Relaxed structures: NbWMn2

The Nb and W atoms of NbWMn2 were arranged in different patterns on the sites that they share. All patterns used one cell of 16 atoms with 8 of these sites, and the atoms and the lattice relaxed.

NbWMn2 (P4/mmm), P4/mmm order with 67% unlike pairs, relaxed in PBEsol:
{"group": "P4/mmm", "cell": {"a": 5.983, "c": 5.996}, "sites": [["Mn", "8r", 0.2499, 0.2499, 0.2466], ["Nb", "1a", 0, 0, 0], ["Nb", "1d", 0.5, 0.5, 0.5], ["Nb", "2e", 0, 0.5, 0.5], ["W", "1b", 0, 0, 0.5], ["W", "1c", 0.5, 0.5, 0], ["W", "2f", 0, 0.5, 0]]}

NbWMn2 (Pm-3m), relaxed in PBEsol:
{"group": "Pm-3m", "cell": {"a": 5.988}, "sites": [["Mn", "8g", 0.2532, 0.2532, 0.2532], ["Nb", "1a", 0, 0, 0], ["Nb", "3d", 0, 0, 0.5], ["W", "1b", 0.5, 0.5, 0.5], ["W", "3c", 0, 0.5, 0.5]]}

NbWMn2 (P4/mmm), P4/mmm order with 33% unlike pairs, relaxed in r2SCAN:
{"group": "P4/mmm", "cell": {"a": 3.006, "c": 6.057}, "sites": [["Mn", "2h", 0.5, 0.5, 0.2578], ["Nb", "1a", 0, 0, 0], ["W", "1b", 0, 0, 0.5]]}

NbWMn2 (P4/mmm), P4/mmm order with 33% unlike pairs, relaxed in PBEsol:
{"group": "P4/mmm", "cell": {"a": 2.987, "c": 6.022}, "sites": [["Mn", "2h", 0.5, 0.5, 0.2574], ["Nb", "1a", 0, 0, 0], ["W", "1b", 0, 0, 0.5]]}
